Relaxed structures: PdAg2F5

Films of PdAg2F5 were cut with (100) or (110) faces. Each has the bulk's composition, and bare surfaces. Indices refer to the conventional cell of the ordered crystal (C2/c). The in-plane lattice was held at the bulk's, and all atoms relaxed.

The (100) surface of PdAg2F5 (C2/c), 10.0 Å film, relaxed in PBEsol:
32
Lattice="5.4811 0.0004 0 0.0005 8.2201 0 0 0 20.9976" pbc="T T F"
F 1.369 1.809 6.554
F 4.16 2.257 6.601
F 4.117 5.916 6.555
F 1.326 6.37 6.6
Ag 0.101 4.103 6.749
Ag 5.385 8.214 6.749
Pd 2.74 2.032 7.928
F 2.26 4.087 7.935
Pd 2.745 6.142 7.928
F 3.226 8.197 7.935
F 1.367 1.816 9.316
F 4.117 5.924 9.316
F 4.075 2.242 9.372
F 1.409 6.354 9.37
Ag 0.131 4.084 9.545
Ag 5.353 8.195 9.545
Ag 2.869 1.998 11.453
Ag 2.611 6.108 11.453
F 1.332 3.838 11.627
F 4.147 7.95 11.626
F 1.374 0.156 11.681
F 4.105 4.268 11.681
F 4.996 1.995 13.062
Pd 5.477 4.051 13.07
F 0.482 6.104 13.062
Pd 0.001 8.16 13.069
Ag 2.837 1.978 14.249
Ag 2.64 6.089 14.248
F 1.372 0.163 14.443
F 1.415 3.822 14.398
F 4.106 4.276 14.443
F 4.063 7.935 14.397

The (110) surface of PdAg2F5 (C2/c), 9.6 Å film, relaxed in PBEsol:
32
Lattice="8.2201 0.0012 0 -2.082 5.7205 0 0 0 21.5885" pbc="T T F"
F 1.789 2.092 6.549
F 6.347 1.755 6.667
Ag 0.007 5.648 6.821
F 6.341 4.489 7.232
Ag 4.163 5.331 7.189
F 1.912 4.692 7.487
F 4.102 3.039 7.984
Pd 6.145 2.83 8.267
Pd 2.04 2.906 8.294
F -0.027 2.687 8.776
F 2.212 1.117 9.104
F 5.935 1.15 9.28
F 5.941 3.889 9.92
Ag -0.066 0.515 10.148
F 2.268 3.762 10.07
Ag 4.041 0.393 10.417
Ag 0.014 3.169 11.171
Ag 4.12 3.047 11.44
F -0.295 5.52 11.519
F 4.252 5.395 11.669
F 6.34 2.413 12.308
F 1.843 2.445 12.484
F 4.082 0.874 12.812
Pd 2.015 0.656 13.295
Pd 6.13 0.733 13.322
F -0.047 0.523 13.604
F 0.061 4.59 14.101
Ag 6.03 3.952 14.4
F 3.852 4.794 14.357
Ag 1.967 3.635 14.768
F 5.928 1.808 14.921
F 2.266 1.469 15.04
